Relaxed structures: RuVO4

Films of RuVO4 with (010) faces were cut to different thicknesses. Each has the bulk's composition, and bare surfaces. Indices refer to the conventional cell of the ordered crystal (Cmmm). On the tetragonal axes of the simpler crystal in which V and Ru aren't told apart, (010) is of the type {110}. The in-plane lattice was held at the bulk's, and all atoms relaxed.

RuVO4 (Cmmm), relaxed in PBEsol (CP2K):
{"group": "Cmmm", "cell": {"a": 6.525, "b": 6.628, "c": 2.775}, "sites": [["O", "4h", 0.1988, 0, 0.5], ["O", "4i", 0, 0.2855, 0], ["Ru", "2c", 0, 0.5, 0.5], ["V", "2a", 0, 0, 0]]}

The (010) surface of RuVO4 (Cmmm), 6.6 Å film, relaxed in LDA (VASP):
12
Lattice="2.734 0 0 0 6.4676 0 0 0 19.1095" pbc="T T F"
O 0 0 6.336
Ru 1.367 0 7.616
O 1.367 1.988 7.817
O 1.367 4.48 7.817
V 0 3.234 8.22
O 0 0 9.189
O 0 3.234 9.921
V 0 0 10.89
O 1.367 1.246 11.293
O 1.367 5.221 11.293
Ru 1.367 3.234 11.494
O 0 3.234 12.773

The (010) surface of RuVO4 (Cmmm), 6.6 Å film, relaxed in PBEsol (CP2K):
12
Lattice="2.7749 0 0 0 6.5255 0 0 0 19.1095" pbc="T T F"
O 0 0 6.308
Ru 1.387 0 7.589
O 1.387 2.011 7.801
O 1.387 4.514 7.801
V 0 3.263 8.211
O 0 0 9.191
O 0 3.263 9.919
V 0 0 10.898
O 1.387 1.251 11.308
O 1.387 5.274 11.308
Ru 1.387 3.263 11.52
O 0 3.263 12.802

The (010) surface of RuVO4 (Cmmm), 9.9 Å film, relaxed in LDA (VASP):
18
Lattice="2.734 0 0 0 6.4676 0 0 0 22.394" pbc="T T F"
O 0 0 6.493
O 1.367 1.994 7.741
O 1.367 4.474 7.741
Ru 1.367 0 7.8
V 0 3.234 8.065
O 0 0 9.286
O 0 3.234 9.783
V 0 0 11.197
O 1.367 1.288 11.197
Ru 1.367 3.234 11.197
O 1.367 5.18 11.197
O 0 3.234 12.611
O 0 0 13.108
V 0 3.234 14.329
Ru 1.367 0 14.593
O 1.367 1.994 14.653
O 1.367 4.474 14.653
O 0 0 15.901

The (010) surface of RuVO4 (Cmmm), 9.9 Å film, relaxed in PBEsol (CP2K):
18
Lattice="2.7749 0 0 0 6.5255 0 0 0 22.394" pbc="T T F"
O 0 0 6.456
O 1.387 2.02 7.701
O 1.387 4.505 7.701
Ru 1.387 0 7.772
V 0 3.263 8.036
O 0 0 9.269
O 0 3.263 9.768
V 0 0 11.197
O 1.387 1.293 11.197
Ru 1.387 3.263 11.197
O 1.387 5.233 11.197
O 0 3.263 12.626
O 0 0 13.125
V 0 3.263 14.358
Ru 1.387 0 14.622
O 1.387 2.02 14.693
O 1.387 4.505 14.693
O 0 0 15.938

The (010) surface of RuVO4 (Cmmm), 13.1 Å film, relaxed in LDA (VASP):
24
Lattice="2.734 0 0 0 6.4676 0 0 0 25.6784" pbc="T T F"
O 0 0 6.35
Ru 1.367 0 7.644
O 1.367 1.992 7.749
O 1.367 4.475 7.749
V 0 3.234 8.128
O 0 0 9.189
O 0 3.234 9.833
V 0 0 10.961
O 1.367 1.293 11.154
O 1.367 5.175 11.154
Ru 1.367 3.234 11.35
O 0 3.234 12.69
O 0 0 12.989
Ru 1.367 0 14.328
O 1.367 1.941 14.525
O 1.367 4.527 14.525
V 0 3.234 14.717
O 0 0 15.845
O 0 3.234 16.489
V 0 0 17.551
O 1.367 1.241 17.929
O 1.367 5.226 17.929
Ru 1.367 3.234 18.035
O 0 3.234 19.328

The (010) surface of RuVO4 (Cmmm), 13.1 Å film, relaxed in PBEsol (CP2K):
24
Lattice="2.7749 0 0 0 6.5255 0 0 0 25.6784" pbc="T T F"
O 0 0 6.284
Ru 1.387 0 7.585
O 1.387 2.017 7.697
O 1.387 4.508 7.697
V 0 3.263 8.085
O 0 0 9.154
O 0 3.263 9.797
V 0 0 10.93
O 1.387 1.297 11.133
O 1.387 5.228 11.133
Ru 1.387 3.263 11.34
O 0 3.263 12.682
O 0 0 12.996
Ru 1.387 0 14.339
O 1.387 1.965 14.545
O 1.387 4.56 14.545
V 0 3.263 14.749
O 0 0 15.881
O 0 3.263 16.525
V 0 0 17.594
O 1.387 1.246 17.981
O 1.387 5.28 17.981
Ru 1.387 3.263 18.093
O 0 3.263 19.394
